Pd4AuIn (C2/m)

The starting structure is a calculated one from the Alexandria database (agm005737745).

Method
The geometry is from r2SCAN (our DFT code, 500 eV cutoff) under symmetry constraints. Values from the hybrid HSE06 (our DFT code), PBEsol (our DFT code) and the machine-learned potential PET-MAD-S 1.6 follow a separate relaxation.

Computing times, on virtual CPUs of a shared AMD EPYC server
Method | k-points | One run
r2SCAN (our DFT code) | 10×10×7 | 2.1 min on 1 CPU
r2SCAN (VASP) | 10×10×7 | not given
PBEsol (our DFT code) | 10×10×7 | 52 s on 1 CPU
TM (VASP) | 10×10×7 | not given
r2SCAN+SOC (our DFT code) | 10×10×7 | 2.3 min on 2 CPUs
HSE06 (our DFT code) | 8×8×6 | 59 s on 6 CPUs
PET-MAD-S 1.6 | n/a | under 1 s on 1 CPU
PBEsol+DMFT (w2dynamics) | 10×10×6 | not given
One run is the wall time to compute the 6-atom cell from scratch, at fixed geometry with those k-points, plus any analysis of its bands, orbitals and charges, which differs between methods. DMFT's k-points and times are for primitive cells, which can have fewer atoms, and one run covers its bands and all the iterations of its loop.

HSE06 tends to make a metal's bands too wide and its moments too large, so a GGA is often nearer to measurement. The density of states is a broadened average over interpolated bands, and can be 20% or more from the value at the Fermi level itself.

Structure
The crystal is monoclinic (C2/m). Its primitive cell in POSCAR format:
Pd4AuIn
1.0
4.4632 -1.9668 -0.0115
4.4632 1.9668 -0.0115
-1.8056 0 5.4836
Pd In Au
4 1 1
Direct
0.3327 0.3327 0.1676
0.6673 0.6673 0.8324
0.3345 0.3345 0.6667
0.6655 0.6655 0.3333
0 0 0.5
0 0 0

Properties
Property | r2SCAN | HSE06 | PBEsol | PET-MAD-S 1.6
Formation energy (eV/atom) | −0.360 | −0.459 | −0.327 | −0.356
Volume per atom (Å³) | 16.03 | 16.08 | 15.65 | 16.09
Bulk modulus (GPa) | n/a | 154 | 179 | 143
Density of states at E_F (states/eV per atom) | 0.40 | 0.29 | 0.48 | n/a
Shear modulus (GPa) | n/a | n/a | 51 | 43
Debye temperature from elasticity (K) | n/a | n/a | 266 | 244
Highest phonon at Γ (cm⁻¹) | 193 | 193 | 202 | 189

It has no band gap in r2SCAN, and the states at the Fermi level are mainly Pd d. It has none in HSE06 either. Dynamical mean-field theory (PBEsol+DMFT in w2dynamics; U = 5.1 eV and J = 0.7 eV on Pd d) describes the paramagnet at 600 K. Such results depend on U and J. The paramagnet is a Fermi liquid. It has a mass enhancement of 1.0 and no large unscreened d moment.

Stability
At 0 K, r2SCAN finds no imaginary vibration at the zone centre.